LiNiAsO4 (Pnma)

The starting structure is Materials Project mp-22243.

Method
VASP relaxed the atoms and the lattice in PBE+U, with PBE PAW potentials (Li_sv, O, Ni_pv, As), a 520 eV cutoff, Gaussian smearing of 0.05 eV, U = 6.2 eV on Ni d and 2×4×5 k-points along the computed cell's own vectors. r2SCAN was run once at that geometry, with no U, from the same starting spins. The spins are collinear and spin–orbit coupling is left out, so no moment has an orbital part. An atom's moment is the part within a sphere round it, so the atoms' moments needn't add up to the cell's. In a test, such moments on V to Ni lay typically 0.2 to 0.4 μB from measured ordered moments. In a test, a search of spin orders like the one below ended with antiparallel spins for three in four known antiferromagnets, and with parallel ones for seven in eight ferromagnets.

Computing times, on virtual CPUs of a shared Intel Xeon server
Method | k-points | Work | Runs | Total CPU time
PBE+U (VASP) | 2×4×5 | 1 cell of 28 atoms, relaxed | 6 | 3 h
r2SCAN (VASP) | 2×4×5 | 1 cell of 28 atoms, fixed geometry | 1 | 66 min
A total includes any relaxation, mostly from another method's geometry, and further runs for band edges, spin states, other properties or references, whose cells and meshes can differ.

The PBE+U formation energy is against the pure elements, each relaxed by the same method but with no U on Ni. It includes the fitted corrections of Wang et al. (2021) that the Materials Project uses: −0.687 eV for each O and −2.541 eV for each Ni. In a test on known compounds, such values lay typically 0.05 eV per atom from measured enthalpies, and over 0.18 in one case of ten. It doesn't show whether the crystal is stable against other compounds.

Results
Property | Method and value
Net spin moment of the 28-atom cell | PBE+U gives 0.00 μB, r2SCAN gives 0.00 μB
Formation energy | PBE+U gives −1.827 eV/atom
Volume | PBE+U gives 10.97 Å³ per atom

In PBE+U the state given has antiparallel spins that cancel, and a gap at the computed k-points. Its spins started with sizes of 3 μB on Ni. The crystal was first relaxed from a start with parallel spins, and two other patterns of signs were then tried at that geometry. The lower lay 8 meV per atom of Ni below the first state, so it was relaxed in its turn and is the one given. The first had parallel spins, with a net moment of 8.00 μB for this cell. So small a difference leaves the true order open. The relaxation kept the symmetry of the atoms and their starting spins. Any distortions of under 0.02 Å were then averaged out.

Structure
The crystal is orthorhombic (Pnma). Its 28-atom cell in POSCAR format:
LiNiAsO4
1.0
10.4311 0 0
0 5.9826 0
0 0 4.9239
Li O Ni As
4 16 4 4
Direct
0 0 0
0.5 0 0.5
0 0.5 0
0.5 0.5 0.5
0.9041 0.75 0.2178
0.0959 0.25 0.7822
0.4041 0.75 0.2822
0.5959 0.25 0.7178
0.9425 0.25 0.2938
0.0575 0.75 0.7062
0.5575 0.75 0.7938
0.4425 0.25 0.2062
0.3299 0.5278 0.7728
0.1701 0.4722 0.2728
0.6701 0.0278 0.2272
0.8299 0.9722 0.7272
0.6701 0.4722 0.2272
0.8299 0.5278 0.7272
0.3299 0.9722 0.7728
0.1701 0.0278 0.2728
0.728 0.75 0.0061
0.228 0.75 0.4939
0.272 0.25 0.9939
0.772 0.25 0.5061
0.4062 0.75 0.9354
0.9062 0.75 0.5646
0.5938 0.25 0.0646
0.0938 0.25 0.4354

Spin moments in μB, in the same order of atoms:
PBE+U: 0.00 0.00 0.00 0.00 0.02 0.02 −0.02 −0.02 −0.02 −0.02 0.02 0.02 0.00 0.00 0.00 0.00 0.00 0.00 0.00 0.00 1.80 −1.80 1.80 −1.80 0.00 0.00 0.00 0.00
r2SCAN: 0.00 0.00 0.00 0.00 0.04 0.04 −0.04 −0.04 −0.03 −0.03 0.03 0.03 0.01 −0.01 0.01 −0.01 0.01 −0.01 0.01 −0.01 1.70 −1.70 1.70 −1.70 0.00 0.00 0.00 0.00